SrLaLiSSe2 (Cmcm)

This crystal was modelled from SrLaAgSSe2 (Cmcm) by replacing Ag by Li.

How was it computed?
HSE06: hybrid DFT (our DFT code), gave the structure
r2SCAN: meta-GGA DFT (our DFT code), relaxed for itself
PET-OMAD-S: machine-learned potential, relaxed for itself

Computing times, on virtual CPUs of a shared AMD EPYC server
Method | k-points | One run
HSE06 (our DFT code) | 5×5×2 | 96 s on 2 CPUs
r2SCAN (our DFT code) | 6×6×2 | 83 s on 1 CPU
r2SCAN+D3(BJ)-ATM (our DFT code) | 6×6×2 | 55 s on 1 CPU
HISS+SOC (our DFT code) | 5×5×2 | 4.5 min on 8 CPUs
PET-OMAD-S | n/a | under 1 s on 1 CPU
One run is the wall time to compute the 12-atom cell from scratch, at fixed geometry with those k-points, plus any analysis of its bands, orbitals and charges, which differs between methods. Semilocal runs correct the energies, forces and stresses of HSE06 (our DFT code) and HISS+SOC (our DFT code) for a coarse k-mesh, and a single run's time leaves them out.

A machine-learned potential finds that this structure, once disturbed, distorts and gains at least 7 meV per atom. The formation energy's elemental references include the S8 molecule. The HSE06 k-mesh is coarse, which can put its gap about 0.05 eV off.

What does the calculation predict?
Property | HSE06 | r2SCAN | PET-OMAD-S
Band gap (eV) | 2.58 | 2.22 | n/a
Formation energy (eV/atom) | −2.058 | −2.140 | −1.828
Volume per atom (Å³) | 25.98 | 26.12 | 25.19
Bulk modulus (GPa) | n/a | n/a | 40
Harmonic-mean electron mass (m_e) | n/a | 0.548 | n/a
Harmonic-mean hole mass (m_e) | n/a | 0.79 | n/a

In HSE06 the gap is indirect. PBEsol in the program GPAW has no result, as it didn't converge within the allowed steps. PBEsol+D3(BJ) in the program GPAW has no result, as it didn't converge within the allowed steps.

What is known of its stability?
At 0 K, HSE06 finds no imaginary vibration at the zone centre, though PET-OMAD-S finds it unstable, with imaginary vibration in a supercell of 48 atoms (down to 32i cm⁻¹).

Where are the atoms?
{"space_group": "Cmcm (No. 63)", "abc_angstrom": [4.25, 13.438, 10.916], "angles": [90, 90, 90], "sites": [["S", "4c", 0, 0.076, 0.75], ["Se", "8f", 0, 0.6427, 0.0745], ["Sr", "4c", 0, 0.2584, 0.25], ["Li", "4c", 0, 0.5228, 0.25], ["La", "4a", 0, 0, 0]]}